Relaxed structures: HfZrCSb

Films of HfZrCSb with (11-20) faces were cut to different thicknesses. Each has the bulk's composition, and bare surfaces. The in-plane lattice was held at the bulk's, and all atoms relaxed.

The (11-20) surface of HfZrCSb (P-3m1), 5.1 Å film, relaxed in r2SCAN:
24
Lattice="13.8055 0 0 0 5.9586 0 0 0 16.3903" pbc="T T F"
Sb 10.404 0.562 6.136
Sb 3.402 5.397 6.136
Hf 1.05 1.107 6.531
Zr 5.816 1.114 6.52
Zr 7.989 4.845 6.52
Hf 12.755 4.851 6.531
C 0 2.979 6.707
C 6.903 2.979 6.704
C 0 0 8.195
C 6.903 0 8.195
Sb 3.418 1.864 8.195
Zr 8.277 2 8.195
Hf 12.458 2.014 8.195
Hf 1.348 3.945 8.195
Zr 5.528 3.958 8.195
Sb 10.388 4.095 8.195
C 0 2.979 9.683
C 6.903 2.979 9.687
Hf 1.05 1.107 9.859
Zr 5.816 1.114 9.87
Zr 7.989 4.845 9.87
Hf 12.755 4.851 9.859
Sb 10.404 0.562 10.254
Sb 3.402 5.397 10.254

The (11-20) surface of HfZrCSb (P-3m1), 5.1 Å film, relaxed in PBEsol:
24
Lattice="13.8243 0 0 0 5.8722 0 0 0 16.3903" pbc="T T F"
Sb 10.412 0.586 6.211
Sb 3.412 5.287 6.211
Zr 5.819 1.09 6.549
Zr 8.006 4.782 6.549
Hf 1.061 1.087 6.556
Hf 12.763 4.786 6.556
C 0 2.936 6.699
C 6.912 2.936 6.697
C 0 0 8.195
C 6.912 0 8.195
Sb 3.429 1.839 8.195
Zr 8.269 1.952 8.195
Hf 12.491 1.966 8.195
Hf 1.333 3.906 8.195
Zr 5.555 3.92 8.195
Sb 10.395 4.033 8.195
C 0 2.936 9.691
C 6.912 2.936 9.693
Hf 1.061 1.087 9.834
Zr 5.819 1.09 9.841
Zr 8.006 4.782 9.841
Hf 12.763 4.786 9.834
Sb 10.412 0.586 10.179
Sb 3.412 5.287 10.179

The (11-20) surface of HfZrCSb (P-3m1), 6.8 Å film, relaxed in r2SCAN:
32
Lattice="13.8055 0 0 0 5.9586 0 0 0 18.0855" pbc="T T F"
Sb 10.402 0.63 6.21
Sb 3.404 5.329 6.21
Hf 1.069 1.097 6.545
Zr 5.8 1.11 6.502
Zr 8.005 4.849 6.502
Hf 12.737 4.861 6.545
C 0 2.979 6.711
C 6.903 2.979 6.693
Sb 3.422 1.926 8.018
Sb 10.383 4.032 8.018
C 6.903 0 8.141
C 0 0 8.173
Zr 8.198 1.964 8.167
Hf 12.529 1.971 8.167
Hf 1.277 3.988 8.167
Zr 5.607 3.994 8.167
Hf 1.277 1.009 9.918
Zr 5.607 1.015 9.919
C 0 2.979 9.912
C 6.903 2.979 9.944
Zr 8.198 4.943 9.919
Hf 12.529 4.95 9.918
Sb 10.383 1.053 10.067
Sb 3.422 4.906 10.067
C 0 0 11.374
C 6.903 0 11.393
Hf 12.737 1.882 11.54
Hf 1.069 4.076 11.54
Zr 8.005 1.869 11.583
Zr 5.8 4.089 11.583
Sb 3.404 2.35 11.876
Sb 10.402 3.609 11.876

The (11-20) surface of HfZrCSb (P-3m1), 6.8 Å film, relaxed in PBEsol:
32
Lattice="13.8243 0 0 0 5.8722 0 0 0 18.0855" pbc="T T F"
Sb 10.408 0.662 6.286
Sb 3.417 5.21 6.286
Zr 5.796 1.089 6.546
Zr 8.028 4.783 6.546
Hf 1.087 1.078 6.584
Hf 12.738 4.794 6.584
C 0 2.936 6.71
C 6.912 2.936 6.7
Sb 3.433 1.913 8.044
Sb 10.391 3.959 8.044
C 0 0 8.186
C 6.912 0 8.159
Zr 8.196 1.934 8.185
Hf 12.558 1.938 8.184
Hf 1.266 3.934 8.184
Zr 5.628 3.939 8.185
Hf 1.266 0.998 9.901
Zr 5.628 1.002 9.901
C 0 2.936 9.9
C 6.912 2.936 9.927
Zr 8.196 4.87 9.901
Hf 12.558 4.874 9.901
Sb 10.391 1.023 10.041
Sb 3.433 4.849 10.041
C 0 0 11.376
C 6.912 0 11.386
Zr 8.028 1.847 11.54
Hf 12.738 1.858 11.502
Hf 1.087 4.015 11.502
Zr 5.796 4.025 11.54
Sb 3.417 2.274 11.799
Sb 10.408 3.598 11.799

The (11-20) surface of HfZrCSb (P-3m1), 8.5 Å film, relaxed in r2SCAN:
40
Lattice="13.8055 0 0 0 5.9586 0 0 0 19.7807" pbc="T T F"
Sb 10.408 0.556 6.097
Sb 3.398 5.403 6.097
Hf 1.066 1.099 6.533
Zr 5.799 1.106 6.479
Zr 8.007 4.852 6.479
Hf 12.739 4.86 6.533
C 0 2.979 6.701
C 6.903 2.979 6.672
Sb 3.424 1.926 8.022
Sb 10.382 4.033 8.022
C 6.903 0 8.113
Zr 8.211 1.976 8.139
Zr 5.595 3.983 8.139
C 0 0 8.162
Hf 12.524 1.989 8.17
Hf 1.281 3.969 8.17
Hf 1.189 1.003 9.89
Zr 5.697 1.006 9.89
Sb 10.381 1.014 9.89
C 0 2.979 9.89
C 6.903 2.979 9.89
Sb 3.425 4.944 9.89
Zr 8.108 4.953 9.89
Hf 12.617 4.955 9.89
C 0 0 11.618
Zr 8.211 1.976 11.642
Hf 12.524 1.989 11.61
Hf 1.281 3.969 11.61
Zr 5.595 3.983 11.642
C 6.903 0 11.668
Sb 3.424 1.926 11.759
Sb 10.382 4.033 11.759
C 0 2.979 13.08
C 6.903 2.979 13.109
Hf 1.066 1.099 13.248
Hf 12.739 4.86 13.248
Zr 5.799 1.106 13.302
Zr 8.007 4.852 13.302
Sb 10.408 0.556 13.684
Sb 3.398 5.403 13.684

The (11-20) surface of HfZrCSb (P-3m1), 8.5 Å film, relaxed in PBEsol:
40
Lattice="13.8243 0 0 0 5.8722 0 0 0 19.7807" pbc="T T F"
Sb 10.414 0.596 6.193
Sb 3.41 5.276 6.193
Zr 5.795 1.084 6.539
Zr 8.029 4.788 6.539
Hf 1.082 1.077 6.58
Hf 12.742 4.796 6.58
C 0 2.936 6.715
C 6.912 2.936 6.695
C 6.912 0 8.148
Sb 3.432 1.909 8.054
Sb 10.392 3.964 8.054
C 0 0 8.187
Zr 8.212 1.941 8.165
Hf 12.549 1.951 8.19
Hf 1.275 3.921 8.19
Zr 5.612 3.931 8.165
Hf 1.188 0.994 9.89
Zr 5.708 0.994 9.89
Sb 10.391 0.991 9.89
C 0 2.936 9.89
C 6.912 2.936 9.89
Sb 3.433 4.882 9.89
Zr 8.116 4.878 9.89
Hf 12.637 4.879 9.89
C 0 0 11.593
C 6.912 0 11.632
Zr 8.212 1.941 11.615
Hf 12.549 1.951 11.591
Hf 1.275 3.921 11.591
Zr 5.612 3.931 11.615
Sb 3.432 1.909 11.727
Sb 10.392 3.964 11.727
C 0 2.936 13.066
C 6.912 2.936 13.085
Hf 1.082 1.077 13.2
Zr 5.795 1.084 13.242
Zr 8.029 4.788 13.242
Hf 12.742 4.796 13.2
Sb 10.414 0.596 13.588
Sb 3.41 5.276 13.588
